Relaxed structures: Ni3Fe

Films of Ni3Fe with (111) faces were cut to different thicknesses. Each has the bulk's composition, and bare surfaces. The in-plane lattice was held at the bulk's, and all atoms relaxed.

The (111) surface of Ni3Fe (Pm-3m), 4.0 Å film, spin-polarized, relaxed in LDA (Quantum ESPRESSO):
8
Lattice="4.875 0 0 -2.4375 4.2219 0 0 0 14.9917" pbc="T T F"
Ni 0 1.417 6.528
Ni -1.21 3.513 6.528
Ni 1.21 3.513 6.528
Fe 2.437 1.407 6.564
Fe 0 2.815 8.428
Ni 1.227 0.709 8.463
Ni 3.648 0.709 8.463
Ni 2.437 2.805 8.463

The (111) surface of Ni3Fe (Pm-3m), 6.0 Å film, spin-polarized, relaxed in LDA (Quantum ESPRESSO):
12
Lattice="4.875 0 0 -2.4375 4.2219 0 0 0 16.9834" pbc="T T F"
Ni 0 1.419 6.535
Fe 2.437 1.407 6.522
Ni -1.208 3.512 6.535
Ni 1.208 3.512 6.535
Ni 1.219 0.704 8.492
Ni 3.656 0.704 8.492
Fe 0 2.815 8.492
Ni 2.437 2.815 8.492
Ni -1.208 2.117 10.449
Ni 1.208 2.117 10.449
Ni 0 4.21 10.449
Fe 0 0 10.462

The (111) surface of Ni3Fe (Pm-3m), 8.0 Å film, spin-polarized, relaxed in LDA (Quantum ESPRESSO):
16
Lattice="4.875 0 0 -2.4375 4.2219 0 0 0 18.9752" pbc="T T F"
Ni 0 1.414 6.528
Fe 2.437 1.407 6.547
Ni -1.213 3.515 6.528
Ni 1.213 3.515 6.528
Fe 0 2.815 8.434
Ni 1.215 0.701 8.501
Ni 3.66 0.701 8.501
Ni 2.437 2.819 8.501
Fe 0 0 10.542
Ni -1.215 2.113 10.474
Ni 1.215 2.113 10.474
Ni 0 4.217 10.474
Ni 0 1.4 12.448
Fe 2.437 1.407 12.428
Ni -1.225 3.522 12.448
Ni 1.225 3.522 12.448
